Relaxed structures: CaScSe2

One point defect at a time was put into CaScSe2: Sc-on-Se antisite (next to 1 Ca and 5 Sc); Se vacancy (next to 5 Ca and 1 Sc); C interstitial. The perfect cell has 32 atoms. Its lattice was held, and the atoms relaxed.

CaScSe2 (P4/nmm), relaxed in PBEsol:
{"group": "P4/nmm", "origin": 2, "cell": {"a": 3.968, "c": 11.248}, "sites": [["Ca", "2c", 0.25, 0.25, 0.1283], ["Sc", "2c", 0.25, 0.25, 0.6176], ["Se", "2c", 0.25, 0.25, 0.3808], ["Se", "2c", 0.25, 0.25, 0.865]]}

A neutral Sc-on-Se antisite (next to 1 Ca and 5 Sc) in CaScSe2 (P4/nmm), 32-atom cell, relaxed in r2SCAN:
{"group": "I4mm", "cell": {"a": 8.032, "c": 22.793}, "sites": [["Ca", "2a", 0, 0, 0.0327], ["Ca", "2a", 0, 0, 0.5678], ["Ca", "4b", 0, 0.5, 0.0702], ["Ca", "8c", 0.246, 0.246, 0.4367], ["Sc", "2a", 0, 0, 0.1515], ["Sc", "2a", 0, 0, 0.2785], ["Sc", "2a", 0, 0, 0.8042], ["Sc", "4b", 0, 0.5, 0.3124], ["Sc", "8c", 0.2463, 0.2463, 0.6979], ["Se", "2a", 0, 0, 0.441], ["Se", "2a", 0, 0, 0.6897], ["Se", "2a", 0, 0, 0.9195], ["Se", "4b", 0, 0.5, 0.1956], ["Se", "4b", 0, 0.5, 0.4377], ["Se", "8c", 0.2381, 0.2381, 0.0733], ["Se", "8c", 0.2474, 0.2474, 0.3129]]}

A neutral Sc-on-Se antisite (next to 1 Ca and 5 Sc) in CaScSe2 (P4/nmm), 32-atom cell, relaxed in PBEsol:
{"group": "I4mm", "cell": {"a": 7.935, "c": 22.495}, "sites": [["Ca", "2a", 0, 0, 0.0331], ["Ca", "2a", 0, 0, 0.5653], ["Ca", "4b", 0, 0.5, 0.0694], ["Ca", "8c", 0.2467, 0.2467, 0.4373], ["Sc", "2a", 0, 0, 0.1547], ["Sc", "2a", 0, 0, 0.2875], ["Sc", "2a", 0, 0, 0.8036], ["Sc", "4b", 0, 0.5, 0.3126], ["Sc", "8c", 0.2419, 0.2419, 0.6977], ["Se", "2a", 0, 0, 0.4346], ["Se", "2a", 0, 0, 0.6881], ["Se", "2a", 0, 0, 0.919], ["Se", "4b", 0, 0.5, 0.195], ["Se", "4b", 0, 0.5, 0.4372], ["Se", "8c", 0.2387, 0.2387, 0.0733], ["Se", "8c", 0.2482, 0.2482, 0.3131]]}

A neutral Se vacancy (next to 5 Ca and 1 Sc) in CaScSe2 (P4/nmm), 32-atom cell, relaxed in r2SCAN:
{"group": "I4mm", "cell": {"a": 8.032, "c": 22.793}, "sites": [["Ca", "2a", 0, 0, 0.0633], ["Ca", "2a", 0, 0, 0.5676], ["Ca", "4b", 0, 0.5, 0.0644], ["Ca", "8c", 0.2439, 0.2439, 0.4353], ["Sc", "2a", 0, 0, 0.3073], ["Sc", "2a", 0, 0, 0.8096], ["Sc", "4b", 0, 0.5, 0.3087], ["Sc", "8c", 0.247, 0.247, 0.1915], ["Se", "2a", 0, 0, 0.19], ["Se", "2a", 0, 0, 0.6918], ["Se", "2a", 0, 0, 0.9323], ["Se", "4b", 0, 0.5, 0.1906], ["Se", "4b", 0, 0.5, 0.4328], ["Se", "8c", 0.2493, 0.2493, 0.3095], ["Se", "8c", 0.2495, 0.2495, 0.5668]]}

A neutral Se vacancy (next to 5 Ca and 1 Sc) in CaScSe2 (P4/nmm), 32-atom cell, relaxed in PBEsol:
{"group": "I4mm", "cell": {"a": 7.935, "c": 22.495}, "sites": [["Ca", "2a", 0, 0, 0.0634], ["Ca", "2a", 0, 0, 0.5674], ["Ca", "4b", 0, 0.5, 0.0642], ["Ca", "8c", 0.244, 0.244, 0.4356], ["Sc", "2a", 0, 0, 0.3069], ["Sc", "2a", 0, 0, 0.8095], ["Sc", "4b", 0, 0.5, 0.3089], ["Sc", "8c", 0.2485, 0.2485, 0.1912], ["Se", "2a", 0, 0, 0.1898], ["Se", "2a", 0, 0, 0.6914], ["Se", "2a", 0, 0, 0.9323], ["Se", "4b", 0, 0.5, 0.1905], ["Se", "4b", 0, 0.5, 0.4327], ["Se", "8c", 0.2493, 0.2493, 0.3097], ["Se", "8c", 0.2496, 0.2496, 0.567]]}

A neutral C interstitial in CaScSe2 (P4/nmm), 32-atom cell, relaxed in r2SCAN:
33
Lattice="0 8.032 0 -8.032 0 0 4.016 4.016 11.3967" pbc="T T T"
Ca -1.964 4.016 1.307
Se -3.969 2.042 1.421
Ca -5.993 4.016 1.382
Se -3.969 5.99 1.421
Ca -5.983 8.032 1.39
Ca -2.002 8.032 1.368
Se 0.031 1.991 1.465
Se 0.031 6.042 1.465
Se -5.21 8.032 4.134
Se -1.837 4.016 4.228
Sc -0.047 1.831 4.305
Sc -3.87 2.309 4.313
Se -6.072 4.016 4.253
Sc -3.87 5.723 4.313
Sc -0.047 6.201 4.305
Se -2.117 8.032 4.275
C 0.959 8.032 4.626
Sc 1.796 8.032 6.603
Sc -2.167 4.016 6.928
Sc 2.217 4.016 6.919
Se -0.054 5.957 6.995
Se -4.017 6.074 6.987
Sc -2.043 8.032 6.975
Se -4.017 9.99 6.987
Se -0.054 10.107 6.995
Se 2.013 8.032 9.698
Se -2.005 4.016 9.779
Se 2.016 4.016 9.761
Se -2.005 8.032 9.785
Ca -4.013 6.021 9.856
Ca 0.013 6.029 9.857
Ca -4.013 10.043 9.856
Ca 0.013 10.035 9.857

A neutral C interstitial in CaScSe2 (P4/nmm), 32-atom cell, relaxed in PBEsol:
33
Lattice="0 7.9351 0 -7.9351 0 0 3.9675 3.9675 11.2476" pbc="T T T"
Ca -1.956 3.968 1.282
Ca -1.984 7.935 1.344
Se -3.934 2.012 1.413
Se 0.015 1.974 1.437
Ca -5.932 3.968 1.362
Se -3.934 5.923 1.413
Se 0.015 5.961 1.437
Ca -5.94 7.935 1.432
Se -5.094 7.935 4.116
Sc -0.05 1.821 4.235
Sc -3.796 2.286 4.229
Se -5.99 3.968 4.201
Se -1.786 3.968 4.176
Sc -3.796 5.649 4.229
Sc -0.05 6.114 4.235
Se -2.094 7.935 4.216
C 0.967 7.935 4.53
Sc 1.768 7.935 6.529
Sc 2.142 3.968 6.848
Sc -2.109 3.968 6.855
Se -0.049 5.882 6.906
Se -3.967 5.993 6.886
Sc -1.996 7.935 6.89
Se -3.967 9.877 6.886
Se -0.049 9.988 6.906
Se 1.982 7.935 9.537
Se 1.985 3.968 9.629
Se -1.985 3.968 9.662
Ca -3.968 5.948 9.726
Ca 0.004 5.955 9.739
Se -1.985 7.935 9.652
Ca -3.968 9.922 9.726
Ca 0.004 9.915 9.739
